Relaxed structures: La5Ag4Al

Films of La5Ag4Al were cut with (110) or (101) faces. Each has the bulk's composition, and bare surfaces. Indices refer to the conventional cell of the ordered crystal (P4/mmm). On the cubic axes of the simpler crystal in which Al and Ag aren't told apart, (110) is of the type {110} and (101) is of the type {510}. The in-plane lattice was held at the bulk's, and all atoms relaxed.

The (110) surface of La5Ag4Al (P4/mmm), 10.6 Å film, relaxed in r2SCAN:
40
Lattice="19.277 0 0 0 5.3638 0 0 0 20.9213" pbc="T T F"
La 0 2.682 6.316
La 3.833 2.682 6.314
La 15.444 2.682 6.314
La 7.669 2.682 6.396
La 11.608 2.682 6.396
Ag 1.883 0 6.762
Ag 5.778 0 6.812
Al 9.639 0 6.779
Ag 13.499 0 6.812
Ag 17.394 0 6.762
Ag 1.913 2.682 8.793
Ag 5.677 2.682 8.815
Ag 13.6 2.682 8.815
Ag 17.364 2.682 8.793
Al 9.639 2.682 8.865
La 3.817 0 9.243
La 15.46 0 9.243
La 0 0 9.318
La 7.684 0 9.379
La 11.593 0 9.379
La 7.684 2.682 11.542
La 11.593 2.682 11.542
La 0 2.682 11.603
La 3.817 2.682 11.678
La 15.46 2.682 11.678
Ag 1.913 0 12.129
Ag 5.677 0 12.106
Al 9.639 0 12.056
Ag 13.6 0 12.106
Ag 17.364 0 12.129
Ag 5.778 2.682 14.109
Al 9.639 2.682 14.143
Ag 13.499 2.682 14.109
Ag 1.883 2.682 14.16
Ag 17.394 2.682 14.16
La 7.669 0 14.525
La 11.608 0 14.525
La 0 0 14.605
La 3.833 0 14.607
La 15.444 0 14.607

The (110) surface of La5Ag4Al (P4/mmm), 10.6 Å film, relaxed in PBEsol:
40
Lattice="18.9557 0 0 0 5.276 0 0 0 20.9213" pbc="T T F"
La 0 2.638 6.397
La 3.782 2.638 6.375
La 7.543 2.638 6.394
La 11.412 2.638 6.394
La 15.173 2.638 6.375
Ag 1.855 0 6.873
Ag 5.711 0 6.89
Al 9.478 0 6.855
Ag 13.245 0 6.89
Ag 17.101 0 6.873
Ag 1.904 2.638 8.805
Ag 5.636 2.638 8.798
Al 9.478 2.638 8.845
Ag 13.32 2.638 8.798
Ag 17.052 2.638 8.805
La 3.779 0 9.319
La 15.177 0 9.319
La 0 0 9.415
La 7.561 0 9.431
La 11.395 0 9.431
La 0 2.638 11.506
La 7.561 2.638 11.49
La 11.395 2.638 11.49
La 3.779 2.638 11.602
La 15.177 2.638 11.602
Ag 1.904 0 12.116
Ag 5.636 0 12.123
Al 9.478 0 12.076
Ag 13.32 0 12.123
Ag 17.052 0 12.116
Ag 1.855 2.638 14.048
Ag 5.711 2.638 14.031
Ag 13.245 2.638 14.031
Ag 17.101 2.638 14.048
Al 9.478 2.638 14.066
La 0 0 14.524
La 3.782 0 14.546
La 7.543 0 14.528
La 11.412 0 14.528
La 15.173 0 14.546

The (101) surface of La5Ag4Al (P4/mmm), 11.0 Å film, relaxed in r2SCAN:
30
Lattice="19.6466 0 0 0 3.7928 0 0 0 23.263" pbc="T T F"
Ag 1.624 1.896 6.318
La 10.798 0 6.907
Ag 4.69 1.896 7.25
La 14.842 0 7.616
La 18.759 0 7.65
La 2.581 0 8.611
Ag 12.524 1.896 8.667
Al 9.341 1.896 8.851
La 6.858 0 9.146
Ag 16.786 1.896 9.32
Ag 0.391 1.896 9.938
Ag 4.366 1.896 10.322
La 10.938 0 10.832
La 14.469 0 10.909
La 18.173 0 11.631
Al 8.349 1.896 11.631
La 2.229 0 12.354
La 5.76 0 12.431
Ag 12.332 1.896 12.94
Ag 16.308 1.896 13.325
Ag 19.559 1.896 13.943
La 9.841 0 14.117
Al 7.358 1.896 14.412
Ag 4.174 1.896 14.596
La 14.117 0 14.652
La 1.856 0 15.647
La 17.586 0 15.613
Ag 12.008 1.896 16.013
La 5.9 0 16.356
Ag 15.075 1.896 16.945

The (101) surface of La5Ag4Al (P4/mmm), 11.0 Å film, relaxed in PBEsol:
30
Lattice="19.3193 0 0 0 3.7307 0 0 0 23.263" pbc="T T F"
Ag 1.621 1.865 6.373
La 10.646 0 6.934
Ag 4.6 1.865 7.322
La 14.622 0 7.703
La 18.449 0 7.653
La 2.504 0 8.649
Ag 12.301 1.865 8.728
Al 9.211 1.865 8.879
La 6.732 0 9.164
Ag 16.526 1.865 9.387
Ag 0.356 1.865 9.955
Ag 4.298 1.865 10.311
La 10.773 0 10.857
La 14.196 0 10.938
La 17.87 0 11.631
Al 8.21 1.865 11.631
La 2.224 0 12.325
La 5.647 0 12.406
Ag 12.122 1.865 12.952
Ag 16.065 1.865 13.308
Ag 19.214 1.865 13.876
La 9.688 0 14.099
Al 7.209 1.865 14.384
Ag 4.119 1.865 14.535
La 13.916 0 14.614
La 1.798 0 15.56
La 17.291 0 15.61
Ag 11.82 1.865 15.941
La 5.774 0 16.329
Ag 14.799 1.865 16.89
